Computed properties of YSc2In3N6 (P4mm)

This crystal was derived from YSc2In3N6 (P4mm; itself made from ScN by substitution) by rearranging the Sc and Y atoms into a pattern of space group P4mm.

The geometry is from PBEsol (our DFT code, 420 eV cutoff) under symmetry constraints. Single-point runs followed with the hybrid HSEsol (our DFT code) and r2SCAN (VASP). Values from the machine-learned potential PET-MAD-S 1.6 follow a separate relaxation.

Computing times, on virtual CPUs of a shared Intel Xeon (Granite Rapids) server
Method | k-points | One run
PBEsol (our DFT code) | 10×10×3 | 98 s on 1 CPU
r2SCAN (VASP) | 10×10×3 | not given
HSEsol (our DFT code) | 6×6×2 | 2 min on 4 CPUs
PET-MAD-S 1.6 | n/a | under 1 s on 1 CPU
One run is the wall time to compute the 12-atom cell from scratch, at fixed geometry with those k-points, plus any analysis of its bands, orbitals and charges, which differs between methods.

The crystal is tetragonal (P4mm). Its primitive cell in extended XYZ format, in Å:
12
Lattice="3.2875 0 0 0 3.2875 0 0 0 13.8233" pbc="T T T"
N 0 0 2.22
N 1.644 1.644 4.5
N 0 0 6.928
N 1.644 1.644 9.351
N 0 0 11.636
N 1.644 1.644 13.747
Y 1.644 1.644 6.926
Sc 1.644 1.644 11.592
Sc 0 0 13.798
In 1.644 1.644 2.216
In 0 0 4.518
In 0 0 9.333

Y has 6 N at 2.32 to 2.43 Å; Sc has 6 N at 2.15 to 2.33 Å; In has 6 N at 2.28 to 2.41 Å.

At 0 K, PBEsol finds no imaginary vibration at the zone centre.

Property | Method and value
Band gap (eV) | PBEsol gives 0.45, HSEsol gives 1.53, r2SCAN gives 0.95
Formation energy (eV/atom) | PBEsol gives −0.868, PET-MAD-S 1.6 gives −1.019
Volume per atom (Å³) | PBEsol gives 12.45, PET-MAD-S 1.6 gives 12.57
Bulk modulus (GPa) | PBEsol gives 183, PET-MAD-S 1.6 gives 175
Shear modulus (GPa) | PBEsol gives 116, PET-MAD-S 1.6 gives 115
Highest TO phonon at Γ (cm⁻¹) | PBEsol gives 626, PET-MAD-S 1.6 gives 634

In PBEsol the gap is direct; the valence edge is mainly N p; the conduction edge is mainly Sc d.